Relaxed structures: TiO2

One point defect at a time was put into TiO2: O vacancy; Li interstitial; H interstitial. The perfect cell has 24 atoms. Its lattice was held, and the atoms relaxed.

A neutral Li interstitial in TiO2 (P42/mnm), 24-atom cell, relaxed in PBEsol (Quantum ESPRESSO):
{"group": "C2/m", "cell": {"a": 9.188, "b": 11.762, "c": 6.497, "beta": 135.0}, "sites": [["Li", "2b", 0, 0.5, 0], ["O", "4i", 0.2286, 0, 0.6751], ["O", "4i", 0.2475, 0.5, 0.6928], ["O", "8j", 0.0504, 0.1289, 0.8122], ["O", "8j", 0.0559, 0.3805, 0.8236], ["O", "8j", 0.2384, 0.2506, 0.6857], ["Ti", "4e", 0.25, 0.25, 0], ["Ti", "4i", 0.2215, 0, 0.9868], ["Ti", "8j", 0.2445, 0.3732, 0.4942]]}

A neutral H interstitial in TiO2 (P42/mnm), 24-atom cell, relaxed in PBEsol (Quantum ESPRESSO):
25
Lattice="-4.594 4.594 0 -4.594 -4.594 0 4.594 0 5.8808" pbc="T T T"
Ti -2.388 -2.21 0.028
O -8.262 -0.855 0.003
O -3.696 -0.804 0.009
O -5.589 0.905 0.002
O -0.979 0.882 0.004
O -3.363 -3.089 1.47
H -5.008 -2.111 1.47
O -5.807 -1.495 1.47
O -1.391 -1.411 1.47
Ti 0.004 -0.058 1.47
Ti -4.616 0.23 1.47
O -3.251 1.511 1.47
Ti -2.388 -2.21 2.912
O 0.926 -0.855 2.938
O -3.696 -0.804 2.931
O -5.589 0.905 2.939
O -0.979 0.882 2.937
Ti -2.356 2.254 3.045
O -1.406 -1.403 4.408
Ti -4.669 0.002 4.41
Ti -0.075 0.002 4.411
O -3.282 1.443 4.434
O 1.312 1.443 4.388
O -1.406 3.191 4.413
Ti 2.238 2.254 5.777
